Relaxed structures: Si

The crystal structure of Si was changed from Cmcm to Ia-3, diamond, lonsdaleite or β-tin. The composition was held, and the atoms and the lattice relaxed within each structure's symmetry.

Si (Cmcm), relaxed in AM05 (SIESTA):
{"group": "Cmcm", "cell": {"a": 3.839, "b": 10.725, "c": 12.704}, "sites": [["Si", "8f", 0, 0.0286, 0.5905], ["Si", "8f", 0, 0.243, 0.5547], ["Si", "8f", 0, 0.4286, 0.6571]]}

Si (I41/amd), relaxed in AM05 (SIESTA):
{"group": "I4_1/amd", "origin": 2, "cell": {"a": 4.782, "c": 2.616}, "sites": [["Si", "4a", 0, 0.25, 0.875]]}
